Relaxed structures: Sr4Ca4La8In15Sn

A second Sn atom was put on In sites at different distances from the first, in Sn-doped SrCaLa2In4. All runs used one cell of 32 atoms, in which the atoms and the lattice relaxed.

Sr4Ca4La8In15Sn (R3m), relaxed in r2SCAN:
{"group": "R3m", "cell": {"a": 11.174, "c": 27.465}, "sites": [["Ca", "3a", 0, 0, 0.0005], ["Ca", "9b", 0.0004, 0.5002, 0.0002], ["In", "3a", 0, 0, 0.3733], ["In", "3a", 0, 0, 0.6261], ["In", "3a", 0, 0, 0.8762], ["In", "9b", 0.0011, 0.5005, 0.1229], ["In", "9b", 0.0081, 0.504, 0.372], ["In", "9b", 0.1678, 0.3357, 0.96], ["In", "9b", 0.1702, 0.3404, 0.2124], ["La", "3a", 0, 0, 0.2496], ["La", "3a", 0, 0, 0.7501], ["La", "9b", 0.0049, 0.5024, 0.749], ["La", "9b", 0.1691, 0.3381, 0.5843], ["Sn", "3a", 0, 0, 0.1227], ["Sr", "3a", 0, 0, 0.4995], ["Sr", "9b", 0.1683, 0.3365, 0.8331]]}

Sr4Ca4La8In15Sn (R3m), relaxed in PBEsol:
{"group": "R3m", "cell": {"a": 11.014, "c": 27.06}, "sites": [["Ca", "3a", 0, 0, 0.9997], ["Ca", "9b", 0.1668, 0.3335, 0.3331], ["In", "3a", 0, 0, 0.124], ["In", "3a", 0, 0, 0.3741], ["In", "3a", 0, 0, 0.6266], ["In", "9b", 0.0021, 0.501, 0.3735], ["In", "9b", 0.0059, 0.5029, 0.1215], ["In", "9b", 0.167, 0.3339, 0.2102], ["In", "9b", 0.1698, 0.3395, 0.9608], ["La", "3a", 0, 0, 0.2504], ["La", "3a", 0, 0, 0.7501], ["La", "9b", 0.0041, 0.502, 0.7488], ["La", "9b", 0.1685, 0.337, 0.5844], ["Sn", "3a", 0, 0, 0.8771], ["Sr", "3a", 0, 0, 0.5005], ["Sr", "9b", 0.0027, 0.5013, 0.5001]]}

Sr2Ca2La4In7Sn (Cm), close pair, relaxed in r2SCAN:
{"group": "Cm", "cell": {"a": 19.383, "b": 11.16, "c": 11.177, "beta": 125.09}, "sites": [["Ca", "2a", 0.0006, 0, 0.5029], ["Ca", "2a", 0.4989, 0, 0.5008], ["Ca", "4b", 0.2508, 0.2515, 0.5023], ["In", "2a", 0.1175, 0.5, 0.3715], ["In", "2a", 0.1217, 0.5, 0.8634], ["In", "2a", 0.1282, 0, 0.3778], ["In", "2a", 0.3746, 0, 0.6212], ["In", "2a", 0.375, 0.5, 0.1272], ["In", "2a", 0.3853, 0, 0.1367], ["In", "4b", 0.1237, 0.2587, 0.6186], ["In", "4b", 0.1272, 0.2542, 0.1371], ["In", "4b", 0.3737, 0.243, 0.8758], ["In", "4b", 0.3764, 0.244, 0.377], ["La", "2a", 0.2449, 0, 0.7424], ["La", "2a", 0.2495, 0, 0.2493], ["La", "2a", 0.2532, 0.5, 0.2551], ["La", "2a", 0.2534, 0.5, 0.7485], ["La", "4b", 0.0009, 0.2423, 0.2551], ["La", "4b", 0.4985, 0.2594, 0.7469], ["Sn", "2a", 0.1275, 0, 0.8731], ["Sn", "2a", 0.3684, 0.5, 0.613], ["Sr", "2a", 0.0017, 0.5, 0.9972], ["Sr", "2a", 0.4995, 0.5, 0.9945], ["Sr", "4b", 0.2488, 0.2487, 0.0001]]}

Sr2Ca2La4In7Sn (Cm), close pair, relaxed in PBEsol:
{"group": "Cm", "cell": {"a": 19.113, "b": 10.994, "c": 11.012, "beta": 125.05}, "sites": [["Ca", "2a", 0.0002, 0.5, 0.4997], ["Ca", "2a", 0.4999, 0.5, 0.4981], ["Ca", "4b", 0.2493, 0.2492, 0.498], ["In", "2a", 0.1172, 0.5, 0.8656], ["In", "2a", 0.1243, 0, 0.8733], ["In", "2a", 0.1249, 0.5, 0.3791], ["In", "2a", 0.3729, 0.5, 0.6228], ["In", "2a", 0.3782, 0, 0.1347], ["In", "2a", 0.38, 0, 0.628], ["In", "4b", 0.1237, 0.2555, 0.6228], ["In", "4b", 0.1263, 0.255, 0.1243], ["In", "4b", 0.3731, 0.2459, 0.8644], ["In", "4b", 0.3761, 0.2438, 0.3801], ["La", "2a", 0.2465, 0, 0.7449], ["La", "2a", 0.2484, 0, 0.2528], ["La", "2a", 0.2506, 0.5, 0.7501], ["La", "2a", 0.2539, 0.5, 0.2572], ["La", "4b", 0.0016, 0.242, 0.2534], ["La", "4b", 0.4989, 0.2555, 0.7445], ["Sn", "2a", 0.131, 0, 0.3851], ["Sn", "2a", 0.3727, 0.5, 0.1273], ["Sr", "2a", 0.4993, 0, 0.0027], ["Sr", "2a", 0.5, 0.5, 0.0045], ["Sr", "4b", 0.251, 0.2507, 0.9996]]}

Sr2Ca2La4In7Sn (Cm), middle pair, relaxed in r2SCAN:
{"group": "Cm", "cell": {"a": 19.344, "b": 11.179, "c": 11.191, "beta": 125.2}, "sites": [["Ca", "2a", 0.4994, 0, 0.4979], ["Ca", "2a", 0.4994, 0.5, 0.4995], ["Ca", "4b", 0.2508, 0.2514, 0.5015], ["In", "2a", 0.1162, 0.5, 0.8577], ["In", "2a", 0.1209, 0.5, 0.3753], ["In", "2a", 0.129, 0, 0.8771], ["In", "2a", 0.1314, 0, 0.3812], ["In", "2a", 0.3758, 0, 0.6233], ["In", "2a", 0.3774, 0, 0.1277], ["In", "4b", 0.1236, 0.254, 0.6217], ["In", "4b", 0.1269, 0.2501, 0.1318], ["In", "4b", 0.3734, 0.2388, 0.8706], ["In", "4b", 0.3767, 0.2396, 0.3806], ["La", "2a", 0.2446, 0, 0.7415], ["La", "2a", 0.2497, 0, 0.2511], ["La", "2a", 0.2533, 0.5, 0.7497], ["La", "2a", 0.254, 0.5, 0.256], ["La", "4b", 0.0006, 0.2438, 0.2542], ["La", "4b", 0.4983, 0.2578, 0.7465], ["Sn", "2a", 0.3715, 0.5, 0.6168], ["Sn", "2a", 0.3764, 0.5, 0.131], ["Sr", "2a", 0.0026, 0.5, 0.0016], ["Sr", "2a", 0.497, 0.5, 0.9965], ["Sr", "4b", 0.2505, 0.2537, 0.0012]]}

Sr2Ca2La4In7Sn (Cm), middle pair, relaxed in PBEsol:
{"group": "Cm", "cell": {"a": 19.083, "b": 11.008, "c": 11.021, "beta": 125.14}, "sites": [["Ca", "2a", 0.0002, 0.5, 0.4997], ["Ca", "2a", 0.0009, 0, 0.502], ["Ca", "4b", 0.2494, 0.2509, 0.499], ["In", "2a", 0.1235, 0, 0.873], ["In", "2a", 0.1242, 0, 0.3754], ["In", "2a", 0.3701, 0, 0.6202], ["In", "2a", 0.3715, 0, 0.1224], ["In", "2a", 0.3777, 0.5, 0.6231], ["In", "2a", 0.3826, 0.5, 0.1397], ["In", "4b", 0.1235, 0.2422, 0.6205], ["In", "4b", 0.1265, 0.2403, 0.1294], ["In", "4b", 0.3734, 0.2494, 0.8696], ["In", "4b", 0.3762, 0.2537, 0.3782], ["La", "2a", 0.2469, 0.5, 0.7447], ["La", "2a", 0.2473, 0.5, 0.2503], ["La", "2a", 0.2493, 0, 0.7469], ["La", "2a", 0.2551, 0, 0.2583], ["La", "4b", 0.0017, 0.2566, 0.2542], ["La", "4b", 0.4991, 0.2454, 0.7458], ["Sn", "2a", 0.1233, 0.5, 0.8686], ["Sn", "2a", 0.1281, 0.5, 0.3823], ["Sr", "2a", 0.0028, 0.5, 0.0033], ["Sr", "2a", 0.4975, 0.5, 0.9977], ["Sr", "4b", 0.2496, 0.2533, 0.9993]]}

Sr2Ca2La4In7Sn (R-3m), far pair, relaxed in r2SCAN:
{"group": "R-3m", "cell": {"a": 11.167, "c": 27.465}, "sites": [["Ca", "3a", 0, 0, 0], ["Ca", "9e", 0, 0.5, 0], ["In", "6c", 0, 0, 0.3733], ["In", "18h", 0.0077, 0.5038, 0.1206], ["In", "18h", 0.0099, 0.505, 0.3717], ["La", "6c", 0, 0, 0.2478], ["La", "18h", 0.009, 0.5045, 0.7496], ["Sn", "6c", 0, 0, 0.1231], ["Sr", "3b", 0, 0, 0.5], ["Sr", "9d", 0, 0.5, 0.5]]}

Sr2Ca2La4In7Sn (R-3m), far pair, relaxed in PBEsol:
{"group": "R-3m", "cell": {"a": 11.007, "c": 27.052}, "sites": [["Ca", "3a", 0, 0, 0], ["Ca", "9e", 0, 0.5, 0], ["In", "6c", 0, 0, 0.3736], ["In", "18h", 0.0063, 0.5032, 0.1213], ["In", "18h", 0.0081, 0.5041, 0.3722], ["La", "6c", 0, 0, 0.2486], ["La", "18h", 0.0074, 0.5037, 0.7494], ["Sn", "6c", 0, 0, 0.1233], ["Sr", "3b", 0, 0, 0.5], ["Sr", "9d", 0, 0.5, 0.5]]}

SrCaLa2In4 (R3m), relaxed in r2SCAN:
{"group": "R3m", "cell": {"a": 11.181, "c": 27.457}, "sites": [["Ca", "3a", 0, 0, 0.9997], ["Ca", "9b", 0.1668, 0.3336, 0.3334], ["In", "3a", 0, 0, 0.1227], ["In", "3a", 0, 0, 0.3733], ["In", "3a", 0, 0, 0.6259], ["In", "3a", 0, 0, 0.8763], ["In", "9b", 0.167, 0.3339, 0.9598], ["In", "9b", 0.167, 0.3339, 0.7071], ["In", "9b", 0.167, 0.3339, 0.2103], ["In", "9b", 0.167, 0.334, 0.4567], ["La", "3a", 0, 0, 0.2511], ["La", "3a", 0, 0, 0.7482], ["La", "9b", 0.167, 0.3339, 0.082], ["La", "9b", 0.167, 0.3339, 0.5849], ["Sr", "3a", 0, 0, 0.4997], ["Sr", "9b", 0.1669, 0.3339, 0.8334]]}

SrCaLa2In4 (R3m), relaxed in PBEsol:
{"group": "R3m", "cell": {"a": 11.022, "c": 27.066}, "sites": [["Ca", "3a", 0, 0, 0.9996], ["Ca", "9b", 0.1669, 0.3337, 0.3335], ["In", "3a", 0, 0, 0.1227], ["In", "3a", 0, 0, 0.3733], ["In", "3a", 0, 0, 0.6257], ["In", "3a", 0, 0, 0.876], ["In", "9b", 0.167, 0.334, 0.7073], ["In", "9b", 0.167, 0.334, 0.9597], ["In", "9b", 0.1671, 0.3341, 0.2102], ["In", "9b", 0.1671, 0.3341, 0.4569], ["La", "3a", 0, 0, 0.2511], ["La", "3a", 0, 0, 0.748], ["La", "9b", 0.167, 0.334, 0.082], ["La", "9b", 0.167, 0.334, 0.585], ["Sr", "3a", 0, 0, 0.4996], ["Sr", "9b", 0.167, 0.334, 0.8335]]}
